Relaxed structures: VFeB2

In VFeB2, one Fe atom in 7 was replaced by Al, Cu or Pt. All runs used one cell of 28 atoms, in which the atoms and the lattice relaxed.

Al substituting for Fe in VFeB2 (Amm2), 1 in 7, spin-polarized, relaxed in PBE:
28
Lattice="2.9433 4.5636 3.8942 2.9433 4.5636 -3.8942 -2.9412 6.0834 0" pbc="T T T"
Fe 1.485 4.559 -2.78
Fe 1.475 7.611 -2.79
Al 1.473 10.647 -2.715
V -0.016 6.085 -1.117
V 2.93 6.103 -1.127
V 0 9.119 -1.129
V 2.958 9.108 -1.127
B -1.473 4.542 -0.517
B 1.476 4.56 -0.505
B -1.467 7.626 -0.517
B 1.474 7.604 -0.513
B 4.414 7.608 -0.513
B 1.473 10.647 -0.451
B 4.411 10.651 -0.505
B -0.019 1.566 0.503
B 0.021 4.518 0.503
B 2.936 4.563 0.521
B 2.944 7.606 0.509
B 0.022 7.651 0.503
B 2.952 10.648 0.521
B 2.925 13.644 0.503
Fe 1.469 3.037 1.105
Fe 1.459 6.088 1.114
Fe 1.485 9.117 1.113
Fe 1.462 12.178 1.113
V 0.004 7.612 2.765
V 2.944 7.606 2.755
V 0.02 10.646 2.778

Cu substituting for Fe in VFeB2 (Amm2), 1 in 7, spin-polarized, relaxed in PBE:
28
Lattice="2.9412 4.5418 3.8932 2.9412 4.5418 -3.8932 -2.9425 6.0566 0" pbc="T T T"
Fe 1.48 4.541 -2.782
Fe 1.464 7.558 -2.788
Cu 1.47 10.598 -2.742
V -0.01 6.055 -1.119
V 2.927 6.068 -1.131
V -0.004 9.075 -1.129
V 2.955 9.072 -1.131
B -1.474 4.531 -0.504
B 1.472 4.541 -0.503
B -1.469 7.582 -0.504
B 1.472 7.57 -0.513
B 4.409 7.57 -0.513
B 1.47 10.598 -0.453
B 4.409 10.599 -0.503
B -0.013 1.544 0.507
B 0.012 4.512 0.507
B 2.938 4.541 0.517
B 0.018 7.601 0.509
B 2.941 7.57 0.506
B 2.944 10.599 0.517
B 2.921 13.596 0.509
Fe 1.477 3.04 1.106
Fe 1.46 6.058 1.111
Fe 1.486 9.08 1.115
Fe 1.453 12.117 1.115
V 0.002 7.579 2.764
V 2.941 7.57 2.757
V 0.008 10.599 2.775

Pt substituting for Fe in VFeB2 (Amm2), 1 in 7, spin-polarized, relaxed in PBE:
28
Lattice="2.9583 4.5765 3.9128 2.9583 4.5765 -3.9128 -2.9579 6.1017 0" pbc="T T T"
Fe 1.472 7.562 -2.794
Pt 1.48 10.678 -2.76
V 0.011 6.104 -1.14
V 2.935 6.126 -1.115
V -0.017 9.137 -1.118
V 2.982 9.129 -1.115
B 1.482 4.586 -0.504
B 1.479 7.634 -0.498
B 4.438 7.621 -0.498
B -1.482 7.668 -0.549
B 4.435 10.669 -0.504
B 1.48 10.678 -0.446
B -0.019 1.57 0.497
B 0.019 4.532 0.497
B 2.957 4.583 0.517
B 2.958 7.627 0.521
B 0.021 7.681 0.507
B 2.96 10.671 0.517
B 2.938 13.676 0.507
Fe 1.487 3.117 1.119
Fe 1.5 6.1 1.123
Fe 1.483 9.157 1.117
Fe 4.417 9.155 1.123
Fe 1.476 12.199 1.117
V 2.947 4.574 2.772
V 0.018 7.642 2.795
V 2.958 7.627 2.774
B 1.483 9.112 3.364
